Relaxed structures: Co5Cu2

The amount of Pt in Co5Cu2 was varied, by putting it in place of one Co atom (site 10 of 10) in cells of 42 and 14 atoms. In each cell the atoms and the lattice relaxed.

Pt substituting for Co (site 10 of 10) in Co5Cu2 (P3m1), 3.33% Pt, spin-polarized, relaxed in PBEsol:
{"group": "P31m", "cell": {"a": 4.288, "c": 28.44}, "sites": [["Co", "1a", 0, 0, 0.2518], ["Co", "1a", 0, 0, 0.3985], ["Co", "1a", 0, 0, 0.5367], ["Co", "1a", 0, 0, 0.675], ["Co", "1a", 0, 0, 0.8132], ["Co", "2b", "1/3", "2/3", 0.2517], ["Co", "2b", "1/3", "2/3", 0.3985], ["Co", "2b", "1/3", "2/3", 0.5367], ["Co", "2b", "1/3", "2/3", 0.675], ["Co", "2b", "1/3", "2/3", 0.8132], ["Co", "2b", "1/3", "2/3", 0.962], ["Co", "3c", 0, 0.6666, 0.7451], ["Co", "3c", 0, 0.6666, 0.1846], ["Co", "3c", 0, 0.6667, 0.4666], ["Co", "3c", 0, 0.6667, 0.6059], ["Cu", "1a", 0, 0, 0.1112], ["Cu", "2b", "1/3", "2/3", 0.1113], ["Cu", "3c", 0, 0.6637, 0.8863], ["Cu", "3c", 0, 0.6637, 0.0378], ["Cu", "3c", 0, 0.6667, 0.3252], ["Pt", "1a", 0, 0, 0.962]]}

Pt substituting for Co (site 10 of 10) in Co5Cu2 (P3m1), 10% Pt, spin-polarized, relaxed in PBEsol:
14
Lattice="2.5144 0 0 -1.2572 2.1776 0 0 0 28.4491" pbc="T T T"
Cu 0 1.452 1.202
Cu 1.257 0.726 3.259
Co 0 1.452 5.325
Co 1.257 0.726 7.217
Cu 0 1.452 9.288
Co 1.257 0.726 11.353
Co 0 1.452 13.27
Co 1.257 0.726 15.248
Co 0 1.452 17.198
Co 1.257 0.726 19.148
Co 0 1.452 21.126
Co 1.257 0.726 23.041
Cu 0 1.452 25.094
Pt 1.257 0.726 27.374
